Trigonal ZrSi7C4Ge4 from first principles

This crystal was modelled from SnSi7C4Ge4 (P3m1; itself made from SiC by substitution) by replacing Sn by Pb, then replacing Pb by Zr.

Structure relaxed by rev-vdW-DF2 in the program VASP.

Computing times, on virtual CPUs of a shared server
Method | k-points | One run
rev-vdW-DF2 (VASP) | 12×12×1 | 3.8 min on 8 CPUs
One run is the wall time to compute the 16-atom cell from scratch, at fixed geometry with those k-points, plus any analysis of its bands, orbitals and charges, which differs between methods.

A machine-learned potential finds that this structure, once disturbed, distorts and gains at least 128 meV per atom. The density of states is a broadened average over interpolated bands, and can be 20% or more from the value at the Fermi level itself. The formation energy's elemental references include diamond-cubic C.

The crystal is trigonal, P3m1 (No. 156), with a = 3.050 Å, c = 30.182 Å. Its sites are C 1c (2/3, 1/3, 0.8825), 1a (0, 0, 0.6156), 1b (1/3, 2/3, 0.9664), 1a (0, 0, 0.0504); Si 1b (1/3, 2/3, 0.9031), 1b (1/3, 2/3, 0.6372), 1a (0, 0, 0.9870), 1c (2/3, 1/3, 0.8189), 1c (2/3, 1/3, 0.3832), 1a (0, 0, 0.5527), 1c (2/3, 1/3, 0.0712); Ge 1b (1/3, 2/3, 0.3167), 1c (2/3, 1/3, 0.1515), 1b (1/3, 2/3, 0.7208), 1c (2/3, 1/3, 0.4681); Zr 1b (1/3, 2/3, 0.2265).

Property | rev-vdW-DF2
Formation energy (eV/atom) | 0.122
Volume per atom (Å³) | 15.20
Density of states within 0.4 eV of E_F (states/eV per atom) | 0.30

It has no band gap in rev-vdW-DF2, and the states at the Fermi level are mainly Zr d, Ge p and Si p. The tight-binding model GFN1-xTB has no result, as it failed a test of convergence.

In rev-vdW-DF2 it is unstable against its elements.